Relaxed structures: ZrSi4C3Ge2

Hydrostatic pressure was applied to ZrSi4C3Ge2. The atoms and the lattice relaxed at each pressure.

ZrSi4C3Ge2 (R3m), unstable to distortion according to a learned potential, relaxed in PBEsol (VASP):
{"group": "R3m", "cell": {"a": 3.06, "c": 52.014}, "sites": [["C", "3a", 0, 0, 0.1351], ["C", "3a", 0, 0, 0.4204], ["C", "3a", 0, 0, 0.8502], ["Ge", "3a", 0, 0, 0.5762], ["Ge", "3a", 0, 0, 0.9997], ["Si", "3a", 0, 0, 0.0981], ["Si", "3a", 0, 0, 0.5287], ["Si", "3a", 0, 0, 0.8134], ["Si", "3a", 0, 0, 0.95], ["Zr", "3a", 0, 0, 0.3783]]}

ZrSi4C3Ge2 (R3m), unstable to distortion according to a learned potential, relaxed in r2SCAN+rVV10 (VASP):
{"group": "R3m", "cell": {"a": 3.063, "c": 52.048}, "sites": [["C", "3a", 0, 0, 0.1353], ["C", "3a", 0, 0, 0.4207], ["C", "3a", 0, 0, 0.8503], ["Ge", "3a", 0, 0, 0.576], ["Ge", "3a", 0, 0, 0.9994], ["Si", "3a", 0, 0, 0.0983], ["Si", "3a", 0, 0, 0.5286], ["Si", "3a", 0, 0, 0.8135], ["Si", "3a", 0, 0, 0.9498], ["Zr", "3a", 0, 0, 0.3782]]}

ZrSi4C3Ge2 (R3m), unstable to distortion according to a learned potential, relaxed in LDA (CP2K):
{"group": "R3m", "cell": {"a": 3.034, "c": 51.598}, "sites": [["C", "3a", 0, 0, 0.1498], ["C", "3a", 0, 0, 0.5795], ["C", "3a", 0, 0, 0.8649], ["Ge", "3a", 0, 0, 0.0003], ["Ge", "3a", 0, 0, 0.424], ["Si", "3a", 0, 0, 0.0498], ["Si", "3a", 0, 0, 0.1866], ["Si", "3a", 0, 0, 0.4714], ["Si", "3a", 0, 0, 0.9019], ["Zr", "3a", 0, 0, 0.6217]]}

ZrSi4C3Ge2 (R3m), at 3 GPa, relaxed in PBEsol (VASP):
{"group": "R3m", "cell": {"a": 3.039, "c": 51.572}, "sites": [["C", "3a", 0, 0, 0.1495], ["C", "3a", 0, 0, 0.5799], ["C", "3a", 0, 0, 0.8649], ["Ge", "3a", 0, 0, 0.0006], ["Ge", "3a", 0, 0, 0.4235], ["Si", "3a", 0, 0, 0.0498], ["Si", "3a", 0, 0, 0.1865], ["Si", "3a", 0, 0, 0.471], ["Si", "3a", 0, 0, 0.9021], ["Zr", "3a", 0, 0, 0.6221]]}

ZrSi4C3Ge2 (R3m), at 3 GPa, relaxed in LDA (CP2K):
{"group": "R3m", "cell": {"a": 3.014, "c": 51.155}, "sites": [["C", "3a", 0, 0, 0.1351], ["C", "3a", 0, 0, 0.4203], ["C", "3a", 0, 0, 0.8505], ["Ge", "3a", 0, 0, 0.5763], ["Ge", "3a", 0, 0, 0.9994], ["Si", "3a", 0, 0, 0.098], ["Si", "3a", 0, 0, 0.5289], ["Si", "3a", 0, 0, 0.8135], ["Si", "3a", 0, 0, 0.9502], ["Zr", "3a", 0, 0, 0.3779]]}

ZrSi4C3Ge2 (R3m), at 6 GPa, relaxed in PBEsol (VASP) (doubtful: the cells may differ in a second way, such as a distortion that only some of them made, so their differences needn't come from the stated change):
{"group": "R3m", "cell": {"a": 3.05, "c": 49.841}, "sites": [["C", "3a", 0, 0, 0.1356], ["C", "3a", 0, 0, 0.4194], ["C", "3a", 0, 0, 0.8524], ["Ge", "3a", 0, 0, 0.5788], ["Ge", "3a", 0, 0, 0.9975], ["Si", "3a", 0, 0, 0.0971], ["Si", "3a", 0, 0, 0.5307], ["Si", "3a", 0, 0, 0.814], ["Si", "3a", 0, 0, 0.9489], ["Zr", "3a", 0, 0, 0.3756]]}

ZrSi4C3Ge2 (R3m), at 6 GPa, relaxed in LDA (CP2K) (doubtful: the cells may differ in a second way, such as a distortion that only some of them made, so their differences needn't come from the stated change):
{"group": "R3m", "cell": {"a": 3.04, "c": 48.88}, "sites": [["C", "3a", 0, 0, 0.1359], ["C", "3a", 0, 0, 0.4192], ["C", "3a", 0, 0, 0.8532], ["Ge", "3a", 0, 0, 0.5798], ["Ge", "3a", 0, 0, 0.9966], ["Si", "3a", 0, 0, 0.0969], ["Si", "3a", 0, 0, 0.5314], ["Si", "3a", 0, 0, 0.8143], ["Si", "3a", 0, 0, 0.948], ["Zr", "3a", 0, 0, 0.3748]]}

ZrSi4C3Ge2 (R3m), at 9 GPa, relaxed in PBEsol (VASP) (doubtful: the cells may differ in a second way, such as a distortion that only some of them made, so their differences needn't come from the stated change):
{"group": "R3m", "cell": {"a": 3.037, "c": 49.312}, "sites": [["C", "3a", 0, 0, 0.1472], ["C", "3a", 0, 0, 0.5809], ["C", "3a", 0, 0, 0.8643], ["Ge", "3a", 0, 0, 0.0029], ["Ge", "3a", 0, 0, 0.4207], ["Si", "3a", 0, 0, 0.0513], ["Si", "3a", 0, 0, 0.1858], ["Si", "3a", 0, 0, 0.4688], ["Si", "3a", 0, 0, 0.903], ["Zr", "3a", 0, 0, 0.6249]]}

ZrSi4C3Ge2 (R3m), at 9 GPa, relaxed in r2SCAN+rVV10 (VASP) (doubtful: the cells may differ in a second way, such as a distortion that only some of them made, so their differences needn't come from the stated change):
{"group": "R3m", "cell": {"a": 3.056, "c": 48.952}, "sites": [["C", "3a", 0, 0, 0.136], ["C", "3a", 0, 0, 0.4193], ["C", "3a", 0, 0, 0.8534], ["Ge", "3a", 0, 0, 0.58], ["Ge", "3a", 0, 0, 0.9961], ["Si", "3a", 0, 0, 0.0969], ["Si", "3a", 0, 0, 0.5317], ["Si", "3a", 0, 0, 0.8144], ["Si", "3a", 0, 0, 0.9478], ["Zr", "3a", 0, 0, 0.3745]]}

ZrSi4C3Ge2 (R3m), at 9 GPa, relaxed in LDA (CP2K) (doubtful: the cells may differ in a second way, such as a distortion that only some of them made, so their differences needn't come from the stated change):
{"group": "R3m", "cell": {"a": 3.022, "c": 48.583}, "sites": [["C", "3a", 0, 0, 0.1359], ["C", "3a", 0, 0, 0.4191], ["C", "3a", 0, 0, 0.8533], ["Ge", "3a", 0, 0, 0.5799], ["Ge", "3a", 0, 0, 0.9965], ["Si", "3a", 0, 0, 0.0968], ["Si", "3a", 0, 0, 0.5316], ["Si", "3a", 0, 0, 0.8143], ["Si", "3a", 0, 0, 0.9481], ["Zr", "3a", 0, 0, 0.3746]]}
